Computed properties of AgCuAuInBi2 (Pm)

AgCuAuInBi2 was derived from AgAu2InSb2 (P-4m2; itself made from AuIn2 by substitution) by replacing Sb by Bi, then making a 2 + 2 superlattice of Au and Cu (100) planes ({110} on the underlying cubic axes).

How was it computed?
Structure relaxed by r2SCAN in the program VASP. Relaxed separately: PBEsol (VASP).

Computing times, on virtual CPUs of a shared Intel Xeon server
Method | k-points | One run
r2SCAN (VASP) | 7×5×4 | 5.4 min on 16 CPUs
PBEsol (VASP) | 7×5×4 | 4 min on 4 CPUs
One run is the wall time to compute the 12-atom cell from scratch, at fixed geometry with those k-points, plus any analysis of its bands, orbitals and charges, which differs between methods.

Optical values are for the mean permittivity over polarisations, from direct transitions, broadened by 0.1 eV or more, and lack excitons, local fields and phonons. They have a k-mesh of their own (10×8×6), which can leave them a few per cent off. Free electrons have Gaussian fillings of 0.2 eV here, and an assumed damping of 0.1 eV. In tests on known metals, the reflectance of orange or red light was typically 5 points off, but up to 30 in coloured ones such as copper and gold. In tests on known crystals, the index and extinction at 193 nm were typically 0.1 off, and at times 0.6. The density of states is a broadened average over interpolated bands, and can be 20% or more from the value at the Fermi level itself. The k-mesh alone can make changes of about 3% in the density of states, so its trend here is hardly resolved.

Where are the atoms?
data_AgCuAuInBi2
_symmetry_space_group_name_H-M 'Pm'
_symmetry_Int_Tables_number 6
_cell_length_a 6.588
_cell_length_b 4.633
_cell_length_c 9.358
_cell_angle_alpha 90
_cell_angle_beta 90.37
_cell_angle_gamma 90
loop_
_atom_site_label
_atom_site_fract_x
_atom_site_fract_y
_atom_site_fract_z
Ag1 0.0091 0.5 0.739
Ag2 0.9873 0.5 0.266
In1 0.4985 0 0.9945
In2 0.5003 0 0.5053
Bi1 0.4845 0.5 0.7401
Bi2 0.5183 0.5 0.2588
Bi3 0.0141 0 0.9875
Bi4 0.9893 0 0.5088
Cu1 0.2499 0 0.7457
Au1 0.25 0 0.2515
Au2 0.7527 0.5 0.9946
Cu2 0.746 0.5 0.5081

What is known of its stability?
In r2SCAN it is unstable against its elements.

What does the calculation predict?
Property | r2SCAN | PBEsol
Formation energy (eV/atom) | 0.043 | 0.042
Volume per atom (Å³) | 23.80 | 23.17
Reflectance at 589 nm (%) | 69.8 | 70.1
Refractive index at 589 nm | 2.12 | 1.95
Extinction coefficient at 193 nm | 1.84 | 1.83
Density of states within 0.4 eV of E_F (states/eV per atom) | 0.36 | 0.38

It has no band gap in r2SCAN.